Relaxed structures: Y7Pt3

One point defect at a time was put into Y7Pt3: Y vacancy (site 3 of 3); H interstitial; C interstitial. The perfect cell has 40 atoms. Its lattice was held, and the atoms relaxed.

Y7Pt3 (P63mc), relaxed in r2SCAN:
{"group": "P6_3mc", "cell": {"a": 9.865, "c": 6.393}, "sites": [["Pt", "6c", 0.1899, 0.3797, 0.2295], ["Y", "2b", "1/3", "2/3", 0.0008], ["Y", "6c", 0.0812, 0.5406, 0.4902], ["Y", "6c", 0.126, 0.252, 0.8112]]}

Y7Pt3 (P63mc), relaxed in PBEsol:
{"group": "P6_3mc", "cell": {"a": 9.762, "c": 6.225}, "sites": [["Pt", "6c", 0.19, 0.38, 0.2341], ["Y", "2b", "1/3", "2/3", 0.9997], ["Y", "6c", 0.078, 0.539, 0.4959], ["Y", "6c", 0.1263, 0.2527, 0.8013]]}

A neutral Y vacancy (site 3 of 3) in Y7Pt3 (P63mc), 40-atom cell, relaxed in r2SCAN:
39
Lattice="9.8653 0 0 -4.9327 8.5436 0 0 0 12.7856" pbc="T T T"
Y 5.001 0.714 0.105
Y 6.815 3.856 0.105
Y 3.013 3.956 0.146
Y -2.99 7.422 1.16
Y 0.006 2.129 1.28
Y 3.092 7.474 1.28
Pt 2.838 1.512 1.684
Pt 5.043 5.33 1.684
Pt 7.083 1.607 1.881
Y 4.895 2.87 3.157
Y -1.822 4.621 3.31
Y 0.02 7.811 3.31
Y 1.858 1 4.362
Y 4.996 6.434 4.362
Y 7.96 1.1 4.57
Pt 0.127 3.256 4.881
Pt 2.177 6.805 4.881
Pt -2.136 6.929 5.014
Y 2.872 4.038 6.077
Y -0.074 5.738 6.396
Y 4.812 0.788 6.494
Y 6.656 3.982 6.494
Y -0.043 2.159 7.506
Y 3.041 7.502 7.506
Y -3.107 7.489 7.709
Pt 7.055 1.623 8.07
Pt 2.731 1.864 8.082
Pt 4.684 5.246 8.082
Y 4.986 2.817 9.619
Y 1.984 4.55 9.578
Y -1.784 4.568 9.689
Y 0.085 7.804 9.689
Y 1.901 1.104 10.789
Y 8.046 1.05 10.796
Y 4.927 6.345 10.789
Pt -2.155 6.94 11.17
Pt 0.098 3.26 11.428
Pt 2.158 6.829 11.428
Y -0.083 5.744 12.745

A neutral Y vacancy (site 3 of 3) in Y7Pt3 (P63mc), 40-atom cell, relaxed in PBEsol:
39
Lattice="9.7621 0 0 -4.881 8.4542 0 0 0 12.45" pbc="T T T"
Y 4.937 0.691 0.042
Y 6.751 3.833 0.042
Y 2.965 3.924 0.163
Y -2.987 7.361 1.177
Y 0.019 2.124 1.333
Y 3.051 7.376 1.333
Pt 2.817 1.496 1.641
Pt 4.994 5.266 1.641
Pt 6.994 1.598 1.769
Y 4.842 2.841 3.096
Y -1.845 4.562 3.177
Y 0.008 7.772 3.177
Y 1.846 0.99 4.332
Y 4.946 6.361 4.332
Y 7.898 1.076 4.45
Pt 0.13 3.217 4.68
Pt 2.16 6.733 4.68
Pt -2.084 6.839 4.845
Y 2.878 3.975 5.968
Y -0.018 5.647 6.205
Y 4.807 0.72 6.277
Y 6.661 3.931 6.277
Y -0.025 2.134 7.344
Y 3.02 7.409 7.344
Y -3.052 7.398 7.533
Pt 2.714 1.763 7.833
Pt 4.711 5.223 7.833
Pt 6.974 1.61 7.866
Y 4.882 2.818 9.349
Y 1.904 4.537 9.348
Y -1.816 4.514 9.383
Y 0.064 7.77 9.383
Y 7.963 1.039 10.556
Y 1.878 1.113 10.565
Y 4.856 6.271 10.565
Pt -2.141 6.872 10.857
Pt 0.046 3.236 11.126
Pt 2.102 6.796 11.126
Y -0.095 5.691 12.436

A neutral H interstitial in Y7Pt3 (P63mc), 40-atom cell, relaxed in r2SCAN:
41
Lattice="9.8653 0 0 -4.9327 8.5436 0 0 0 12.7856" pbc="T T T"
Y 3.096 7.368 1.134
Y -3.062 7.485 1.136
Y -0.093 2.117 1.151
Pt 2.688 1.672 1.53
Pt 6.936 1.424 1.679
Pt 5.091 5.246 1.72
Y 4.859 2.8 3.125
Y 1.78 4.525 3.212
Y -1.964 4.67 3.187
Y 0.077 7.828 3.197
Y 7.959 0.983 4.333
Y 1.876 1.177 4.33
H 3.038 3.107 4.338
Y 5.005 6.428 4.347
Pt -0.246 3.218 4.88
Pt 2.184 6.765 4.894
Pt -2.05 7.046 4.857
Y 3.159 3.95 6.341
Y -0.002 5.642 6.329
Y 4.891 0.603 6.409
Y 6.861 3.792 6.385
Y -0.061 2.109 7.528
Y 3.117 7.362 7.541
Y -3.014 7.532 7.534
Pt 5.151 5.276 8.045
Pt 6.977 1.425 8.087
Pt 2.737 1.755 8.06
Y 4.939 2.825 9.502
Y 1.799 4.486 9.571
Y -1.917 4.675 9.585
Y 0.094 7.815 9.587
Y 7.971 0.958 10.741
Y 5.001 6.352 10.707
Y 1.83 1.108 10.769
Pt -0.204 3.2 11.252
Pt 2.21 6.711 11.258
Pt -2.036 7.024 11.266
Y -0.002 5.634 12.719
Y 4.84 0.629 12.762
Y 6.827 3.805 12.782
Y 3.122 3.967 12.778

A neutral H interstitial in Y7Pt3 (P63mc), 40-atom cell, relaxed in PBEsol:
41
Lattice="9.7621 0 0 -4.881 8.4542 0 0 0 12.45" pbc="T T T"
Y -0.079 2.1 1.178
Y 3.06 7.299 1.162
Y -3.023 7.395 1.17
Pt 2.684 1.629 1.462
Pt 6.896 1.452 1.607
Pt 4.994 5.192 1.632
Y 4.821 2.766 3.04
Y 1.784 4.473 3.093
Y -1.944 4.586 3.07
Y 0.06 7.756 3.08
H 3.007 3.047 4.205
Y 7.88 0.972 4.276
Y 1.86 1.146 4.264
Y 4.942 6.335 4.286
Pt -0.196 3.178 4.723
Pt 2.142 6.72 4.737
Pt -2.049 6.926 4.707
Y 4.845 0.588 6.203
Y 6.795 3.792 6.187
Y 3.088 3.914 6.167
Y -0.004 5.588 6.175
Y -0.044 2.101 7.394
Y 3.065 7.3 7.409
Y -2.994 7.431 7.393
Pt 6.931 1.47 7.835
Pt 2.738 1.682 7.825
Pt 5.032 5.223 7.817
Y 4.889 2.797 9.264
Y 1.82 4.461 9.3
Y -1.9 4.586 9.299
Y 0.056 7.76 9.301
Y 7.891 0.972 10.508
Y 1.827 1.088 10.547
Y 4.933 6.283 10.496
Pt -0.135 3.17 10.926
Pt 2.15 6.706 10.936
Pt -2.046 6.9 10.939
Y 4.822 0.601 12.397
Y 6.764 3.796 12.411
Y 3.05 3.925 12.413
Y -0.008 5.582 12.393

A neutral C interstitial in Y7Pt3 (P63mc), 40-atom cell, relaxed in r2SCAN:
{"group": "P3m1", "cell": {"a": 9.865, "c": 12.786}, "sites": [["C", "1a", 0, 0, 0.2217], ["Pt", "3d", 0.1901, 0.3802, 0.8897], ["Pt", "3d", 0.1919, 0.3839, 0.3869], ["Pt", "3d", 0.3792, 0.1896, 0.6375], ["Pt", "3d", 0.3904, 0.1952, 0.1331], ["Y", "1b", "1/3", "2/3", 0.0025], ["Y", "1b", "1/3", "2/3", 0.4995], ["Y", "1c", "2/3", "1/3", 0.2519], ["Y", "1c", "2/3", "1/3", 0.7477], ["Y", "3d", 0.078, 0.539, 0.2537], ["Y", "3d", 0.086, 0.543, 0.7553], ["Y", "3d", 0.1177, 0.2354, 0.1037], ["Y", "3d", 0.1251, 0.2502, 0.5922], ["Y", "3d", 0.2348, 0.1174, 0.3351], ["Y", "3d", 0.2519, 0.1259, 0.8447], ["Y", "3d", 0.5394, 0.0789, 0.0014], ["Y", "3d", 0.5398, 0.0795, 0.5048]]}

A neutral C interstitial in Y7Pt3 (P63mc), 40-atom cell, relaxed in PBEsol:
{"group": "P3m1", "cell": {"a": 9.762, "c": 12.45}, "sites": [["C", "1a", 0, 0, 0.2265], ["Pt", "3d", 0.1905, 0.381, 0.887], ["Pt", "3d", 0.1924, 0.3848, 0.3855], ["Pt", "3d", 0.3801, 0.1901, 0.6356], ["Pt", "3d", 0.3896, 0.1948, 0.1309], ["Y", "1b", "1/3", "2/3", 0.0036], ["Y", "1b", "1/3", "2/3", 0.5008], ["Y", "1c", "2/3", "1/3", 0.2521], ["Y", "1c", "2/3", "1/3", 0.7492], ["Y", "3d", 0.0747, 0.5374, 0.2512], ["Y", "3d", 0.0832, 0.5416, 0.7519], ["Y", "3d", 0.1182, 0.2364, 0.1071], ["Y", "3d", 0.125, 0.2499, 0.5964], ["Y", "3d", 0.2359, 0.1179, 0.3402], ["Y", "3d", 0.2518, 0.1259, 0.8485], ["Y", "3d", 0.5381, 0.0762, 0.9987], ["Y", "3d", 0.5388, 0.0777, 0.5018]]}
